Computed properties of Ru2As3Bi (Pm)

Ru2As3Bi was modelled from Ru2As3P (Pm) by replacing P by Bi.

How was it computed?
Structure relaxed by r2SCAN in the program VASP. Also run on that structure: the hybrid HSE06 (VASP) and RPA@r2SCAN (VASP). Relaxed separately: PBEsol (VASP).

Computing times, on virtual CPUs of a shared Intel Xeon server
Method | k-points | One run
r2SCAN (VASP) | 7×12×6 | 5.4 min on 2 CPUs
PBEsol (VASP) | 7×12×6 | 3.3 min on 1 CPU
r2SCAN+rVV10 (VASP) | 7×12×6 | 8.6 min on 1 CPU
MVS (VASP) | 7×12×6 | 7 min on 1 CPU
HSE06 (VASP) | 6×12×6 | 53 min on 16 CPUs
HSE12 (VASP) | 4×7×3 | 16 min on 16 CPUs
RPA@r2SCAN (VASP) | n/a | 2.6 h on 16 CPUs
One run is the wall time to compute the 6-atom cell from scratch, at fixed geometry with those k-points, plus any analysis of its bands, orbitals and charges, which differs between methods. HSE06 (VASP) takes its exact exchange from every second k-point along each axis. The RPA's time for a cell covers about twenty starts of its program, on the primitive cell and several k-meshes, which count as one run.

Spin-orbit coupling is left out of the properties listed below, though the crystal holds Bi. The RPA's numerical error is about 5 meV per atom in a crystal with a clear gap and 15 in one without, or at times three times that, so it doesn't resolve smaller differences. Optical values are for the mean permittivity over polarisations, from direct transitions, broadened by 0.1 eV or more, and lack excitons, local fields and phonons. They have a k-mesh of their own (12×20×10), which can leave them a few per cent off. For HSE06 they come from the transitions of r2SCAN, all moved by the difference between the direct gaps, which can jump by a few tenths of an eV where that gap changes its k-point or its bands. The onset of absorption is not the band gap. In tests on known crystals, it was typically 23% too low in PBEsol and 8% too low in r2SCAN, but 9% too high with the hybrid HSE06. In tests on known crystals, the index and extinction at 193 nm were typically 0.1 off, and at times 0.6. A method whose gap is too narrow can find absorption in a crystal that is really transparent at that wavelength.

What does the calculation predict?
Property | r2SCAN | HSE06 | PBEsol | RPA@r2SCAN
Band gap (eV) | 0.13 | 0.45 | 0.00 | n/a
Formation energy (eV/atom) | −0.248 | n/a | −0.215 | −0.267
Volume per atom (Å³) | 18.68 | n/a | 18.29 | n/a
Onset of strong absorption (10 per μm), in eV | 1.03 | 1.29 | n/a | n/a
Reflectance at 589 nm (%) | 47.4 | 46.1 | 50.2 | n/a
Refractive index at 589 nm | 4.94 | 4.75 | 5.17 | n/a
Extinction coefficient at 193 nm | 2.63 | 2.99 | 2.53 | n/a

What is known of its stability?
At 0 K, the machine-learned potential PET-MAD-S 1.6 finds no imaginary vibration in a supercell of 12 atoms.

Where are the atoms?
The crystal is monoclinic (Pm). Its primitive cell in fractional coordinates:
a, b, c = 5.634, 3.102, 6.417 Å; α, β, γ = 90°, 87.82°, 90°
Bi 0.6853 0.5 0.867
As 0.8412 0 0.3699
As 0.1898 0 0.6361
As 0.3255 0.5 0.152
Ru 0.0377 0 0.0172
Ru 0.5053 0.5 0.4878